Relaxed structures: SrLaAg10

In SrLaAg10, one Ag atom in 20 (site 2 of 5) was replaced by Zn, Pd or Au. All runs used one cell of 24 atoms, in which the atoms and the lattice relaxed.

SrLaAg10 (Pmmm), relaxed in r2SCAN:
{"group": "Pmmm", "cell": {"a": 4.624, "b": 5.669, "c": 9.806}, "sites": [["Ag", "1d", 0.5, 0, 0.5], ["Ag", "1f", 0.5, 0.5, 0], ["Ag", "2q", 0, 0, 0.3352], ["Ag", "2r", 0, 0.5, 0.1683], ["Ag", "4v", 0.5, 0.2528, 0.2535], ["La", "1g", 0, 0.5, 0.5], ["Sr", "1a", 0, 0, 0]]}

SrLaAg10 (Pmmm), relaxed in PBEsol:
{"group": "Pmmm", "cell": {"a": 4.583, "b": 5.594, "c": 9.658}, "sites": [["Ag", "1d", 0.5, 0, 0.5], ["Ag", "1f", 0.5, 0.5, 0], ["Ag", "2q", 0, 0, 0.3352], ["Ag", "2r", 0, 0.5, 0.1686], ["Ag", "4v", 0.5, 0.2525, 0.2533], ["La", "1g", 0, 0.5, 0.5], ["Sr", "1a", 0, 0, 0]]}

SrLaAg10 (Pmmm), relaxed in HSE06:
{"group": "Pmmm", "cell": {"a": 4.666, "b": 5.718, "c": 9.911}, "sites": [["Ag", "1d", 0.5, 0, 0.5], ["Ag", "1f", 0.5, 0.5, 0], ["Ag", "2q", 0, 0, 0.336], ["Ag", "2r", 0, 0.5, 0.1693], ["Ag", "4v", 0.5, 0.2533, 0.2542], ["La", "1g", 0, 0.5, 0.5], ["Sr", "1a", 0, 0, 0]]}

Zn substituting for Ag (site 2 of 5) in SrLaAg10 (Pmmm), 1 in 20, relaxed in r2SCAN:
{"group": "Fmmm", "cell": {"a": 9.217, "b": 11.406, "c": 19.409}, "sites": [["Ag", "4a", 0, 0, 0], ["Ag", "8c", 0, 0.25, 0.25], ["Ag", "16j", 0.25, 0.25, 0.1675], ["Ag", "16m", 0, 0.1222, 0.1271], ["Ag", "16m", 0, 0.1249, 0.3767], ["Ag", "16n", 0.2466, 0, 0.4192], ["La", "8d", 0.25, 0, 0.25], ["Sr", "8e", 0.25, 0.25, 0], ["Zn", "4b", 0, 0, 0.5]]}

Zn substituting for Ag (site 2 of 5) in SrLaAg10 (Pmmm), 1 in 20, relaxed in PBEsol:
{"group": "Fmmm", "cell": {"a": 9.125, "b": 11.242, "c": 19.179}, "sites": [["Ag", "4a", 0, 0, 0], ["Ag", "8c", 0, 0.25, 0.25], ["Ag", "16j", 0.25, 0.25, 0.1675], ["Ag", "16m", 0, 0.1227, 0.1268], ["Ag", "16m", 0, 0.1248, 0.3765], ["Ag", "16n", 0.2469, 0, 0.4189], ["La", "8d", 0.25, 0, 0.25], ["Sr", "8e", 0.25, 0.25, 0], ["Zn", "4b", 0, 0, 0.5]]}

Zn substituting for Ag (site 2 of 5) in SrLaAg10 (Pmmm), 1 in 20, relaxed in HSE06:
{"group": "Fmmm", "cell": {"a": 9.314, "b": 11.509, "c": 19.583}, "sites": [["Ag", "4a", 0, 0, 0], ["Ag", "8c", 0, 0.25, 0.25], ["Ag", "16j", 0.25, 0.25, 0.1678], ["Ag", "16m", 0, 0.1221, 0.1273], ["Ag", "16m", 0, 0.1245, 0.376], ["Ag", "16n", 0.2468, 0, 0.4185], ["La", "8d", 0.25, 0, 0.25], ["Sr", "8e", 0.25, 0.25, 0], ["Zn", "4b", 0, 0, 0.5]]}

Pd substituting for Ag (site 2 of 5) in SrLaAg10 (Pmmm), 1 in 20, relaxed in r2SCAN:
{"group": "Fmmm", "cell": {"a": 9.231, "b": 11.33, "c": 19.466}, "sites": [["Ag", "4a", 0, 0, 0], ["Ag", "8c", 0, 0.25, 0.25], ["Ag", "16j", 0.25, 0.25, 0.1674], ["Ag", "16m", 0, 0.1231, 0.1267], ["Ag", "16m", 0, 0.1239, 0.3749], ["Ag", "16n", 0.2486, 0, 0.4171], ["La", "8d", 0.25, 0, 0.25], ["Pd", "4b", 0, 0, 0.5], ["Sr", "8e", 0.25, 0.25, 0]]}

Pd substituting for Ag (site 2 of 5) in SrLaAg10 (Pmmm), 1 in 20, relaxed in PBEsol:
{"group": "Fmmm", "cell": {"a": 9.134, "b": 11.174, "c": 19.239}, "sites": [["Ag", "4a", 0, 0, 0], ["Ag", "8c", 0, 0.25, 0.25], ["Ag", "16j", 0.25, 0.25, 0.1675], ["Ag", "16m", 0, 0.1233, 0.1267], ["Ag", "16m", 0, 0.1241, 0.3748], ["Ag", "16n", 0.2488, 0, 0.4169], ["La", "8d", 0.25, 0, 0.25], ["Pd", "4b", 0, 0, 0.5], ["Sr", "8e", 0.25, 0.25, 0]]}

Pd substituting for Ag (site 2 of 5) in SrLaAg10 (Pmmm), 1 in 20, relaxed in HSE06:
{"group": "Fmmm", "cell": {"a": 9.323, "b": 11.434, "c": 19.609}, "sites": [["Ag", "4a", 0, 0, 0], ["Ag", "8c", 0, 0.25, 0.25], ["Ag", "16j", 0.25, 0.25, 0.1677], ["Ag", "16m", 0, 0.1229, 0.127], ["Ag", "16m", 0, 0.1237, 0.3747], ["Ag", "16n", 0.2485, 0, 0.4167], ["La", "8d", 0.25, 0, 0.25], ["Pd", "4b", 0, 0, 0.5], ["Sr", "8e", 0.25, 0.25, 0]]}

Au substituting for Ag (site 2 of 5) in SrLaAg10 (Pmmm), 1 in 20, relaxed in r2SCAN:
{"group": "Fmmm", "cell": {"a": 9.227, "b": 11.309, "c": 19.696}, "sites": [["Ag", "4a", 0, 0, 0], ["Ag", "8c", 0, 0.25, 0.25], ["Ag", "16j", 0.25, 0.25, 0.1676], ["Ag", "16m", 0, 0.1235, 0.1267], ["Ag", "16m", 0, 0.1237, 0.3728], ["Ag", "16n", 0.2499, 0, 0.4155], ["Au", "4b", 0, 0, 0.5], ["La", "8d", 0.25, 0, 0.25], ["Sr", "8e", 0.25, 0.25, 0]]}

Au substituting for Ag (site 2 of 5) in SrLaAg10 (Pmmm), 1 in 20, relaxed in PBEsol:
{"group": "Fmmm", "cell": {"a": 9.158, "b": 11.171, "c": 19.35}, "sites": [["Ag", "4a", 0, 0, 0], ["Ag", "8c", 0, 0.25, 0.25], ["Ag", "16j", 0.25, 0.25, 0.1676], ["Ag", "16m", 0, 0.1236, 0.1267], ["Ag", "16m", 0, 0.1241, 0.3733], ["Ag", "16n", 0.25, 0, 0.4156], ["Au", "4b", 0, 0, 0.5], ["La", "8d", 0.25, 0, 0.25], ["Sr", "8e", 0.25, 0.25, 0]]}

Au substituting for Ag (site 2 of 5) in SrLaAg10 (Pmmm), 1 in 20, relaxed in HSE06:
{"group": "Fmmm", "cell": {"a": 9.313, "b": 11.411, "c": 19.863}, "sites": [["Ag", "4a", 0, 0, 0], ["Ag", "8c", 0, 0.25, 0.25], ["Ag", "16j", 0.25, 0.25, 0.168], ["Ag", "16m", 0, 0.1231, 0.1271], ["Ag", "16m", 0, 0.1237, 0.373], ["Ag", "16n", 0.2495, 0, 0.4155], ["Au", "4b", 0, 0, 0.5], ["La", "8d", 0.25, 0, 0.25], ["Sr", "8e", 0.25, 0.25, 0]]}
